Relaxed structures: SnSiS2Se2

One point defect at a time was put into strained SnSiS2Se2: S vacancy; Si-on-Sn antisite. The perfect cell has 30 atoms. Its lattice was held, and the atoms relaxed.

A neutral S vacancy in SnSiS2Se2 (C2), under +3% of biaxial strain in the (001) plane ({110} on the underlying tetragonal axes), 30-atom cell, relaxed in PBEsol:
29
Lattice="7.366 -6.3596 0 -1.7082 -9.4242 -4.0007 6.6289 0.2323 -8.0345" pbc="T T T"
Si 12.203 -15.492 -11.989
S 4.035 -8.435 -10.156
S 7.723 -11.79 -9.919
Sn 4.88 -6.115 -9.771
Se 8.146 -14.731 -8.182
Se 7.051 -8.479 -8.191
Si 7.18 -6.209 -8.157
Se 9.23 -5.215 -8.223
Se 6.166 -1.957 -8.181
Si 8.542 -12.478 -8.062
Se 10.674 -11.74 -7.825
S 7.577 -11.793 -6.272
S 6.477 -5.414 -6.303
Sn 1.61 -9.387 -5.989
Sn 8.032 -9.398 -5.999
Sn 7.072 -3.022 -6.048
S 10.334 -8.569 -5.827
S 3.958 -8.714 -5.748
Se 3.413 -5.271 -4.297
Si 3.788 -3.028 -4.029
Se 4.652 -11.706 -3.946
Si 4.797 -9.438 -3.915
Se 0.398 -8.687 -3.836
Se 6.927 -8.59 -3.842
Se 5.964 -2.355 -3.848
S 2.948 -2.385 -2.17
S 3.838 -8.732 -2.136
Sn 4.128 -6.307 -2.081
S 6.428 -5.51 -1.754

A neutral Si-on-Sn antisite in SnSiS2Se2 (C2), under +3% of biaxial strain in the (001) plane ({110} on the underlying tetragonal axes), 30-atom cell, relaxed in PBEsol:
{"group": "C2", "cell": {"a": 18.337, "b": 9.732, "c": 12.603, "beta": 133.14}, "sites": [["S", "4c", 0.046, 0.6847, 0.1825], ["S", "4c", 0.0544, 0.1763, 0.2187], ["S", "4c", 0.1287, 0.1658, 0.5713], ["S", "4c", 0.154, 0.6873, 0.6126], ["S", "4c", 0.2397, 0.6945, 0.9717], ["Se", "4c", 0.0421, 0.413, 0.6829], ["Se", "4c", 0.0573, 0.9313, 0.7011], ["Se", "4c", 0.1354, 0.9186, 0.0741], ["Se", "4c", 0.1661, 0.4255, 0.1268], ["Se", "4c", 0.2327, 0.4026, 0.482], ["Si", "2a", 0, 0.7984, 0], ["Si", "2b", 0, 0.0527, 0.5], ["Si", "4c", 0.0927, 0.2874, 0.397], ["Si", "4c", 0.1957, 0.8058, 0.7896], ["Sn", "4c", 0.0998, 0.5559, 0.8992], ["Sn", "4c", 0.2015, 0.0508, 0.3001]]}
